Relaxed structures: Pd2Si

The crystal structure of Pd2Si was changed from P-62m to R-3m, P4/nmm or I4/mmm. The composition was held, and the atoms and the lattice relaxed within each structure's symmetry.

Pd2Si (P-62m), relaxed in MS1 (VASP):
{"group": "P-62m", "cell": {"a": 6.452, "c": 3.468}, "sites": [["Pd", "3f", 0, 0.6063, 0], ["Pd", "3g", 0, 0.2649, 0.5], ["Si", "1a", 0, 0, 0], ["Si", "2d", "1/3", "2/3", 0.5]]}

Pd2Si (P-62m), relaxed in rSCAN (VASP):
{"group": "P-62m", "cell": {"a": 6.487, "c": 3.492}, "sites": [["Pd", "3f", 0, 0.6063, 0], ["Pd", "3g", 0, 0.2649, 0.5], ["Si", "1a", 0, 0, 0], ["Si", "2d", "1/3", "2/3", 0.5]]}

Pd2Si (R-3m), relaxed in PBEsol (our DFT code):
{"group": "R-3m", "cell": {"a": 4.009, "c": 18.8}, "sites": [["Pd", "6c", 0, 0, 0.1262], ["Pd", "6c", 0, 0, 0.2909], ["Si", "6c", 0, 0, 0.4215]]}

Pd2Si (R-3m), relaxed in optB86b-vdW (VASP):
{"group": "R-3m", "cell": {"a": 4.035, "c": 19.0}, "sites": [["Pd", "6c", 0, 0, 0.1261], ["Pd", "6c", 0, 0, 0.291], ["Si", "6c", 0, 0, 0.4212]]}

Pd2Si (R-3m), relaxed in MS1 (VASP):
{"group": "R-3m", "cell": {"a": 4.005, "c": 18.87}, "sites": [["Pd", "6c", 0, 0, 0.1261], ["Pd", "6c", 0, 0, 0.2911], ["Si", "6c", 0, 0, 0.4215]]}

Pd2Si (R-3m), relaxed in rSCAN (VASP):
{"group": "R-3m", "cell": {"a": 4.027, "c": 19.038}, "sites": [["Pd", "6c", 0, 0, 0.1258], ["Pd", "6c", 0, 0, 0.291], ["Si", "6c", 0, 0, 0.4209]]}

Pd2Si (P4/nmm), relaxed in optB86b-vdW (VASP):
{"group": "P4/nmm", "origin": 2, "cell": {"a": 3.751, "c": 6.248}, "sites": [["Pd", "2a", 0.25, 0.75, 0], ["Pd", "2c", 0.25, 0.25, 0.6268], ["Si", "2c", 0.25, 0.25, 0.2552]]}

Pd2Si (P4/nmm), relaxed in MS1 (VASP):
{"group": "P4/nmm", "origin": 2, "cell": {"a": 3.723, "c": 6.211}, "sites": [["Pd", "2a", 0.25, 0.75, 0], ["Pd", "2c", 0.25, 0.25, 0.6258], ["Si", "2c", 0.25, 0.25, 0.2549]]}

Pd2Si (P4/nmm), relaxed in rSCAN (VASP):
{"group": "P4/nmm", "origin": 2, "cell": {"a": 3.756, "c": 6.22}, "sites": [["Pd", "2a", 0.25, 0.75, 0], ["Pd", "2c", 0.25, 0.25, 0.6251], ["Si", "2c", 0.25, 0.25, 0.2537]]}

Pd2Si (Fm-3m), relaxed in MS1 (VASP):
{"group": "Fm-3m", "cell": {"a": 5.657}, "sites": [["Pd", "8c", 0.25, 0.25, 0.25], ["Si", "4a", 0, 0, 0]]}

Pd2Si (Fm-3m), relaxed in rSCAN (VASP):
{"group": "Fm-3m", "cell": {"a": 5.692}, "sites": [["Pd", "8c", 0.25, 0.25, 0.25], ["Si", "4a", 0, 0, 0]]}
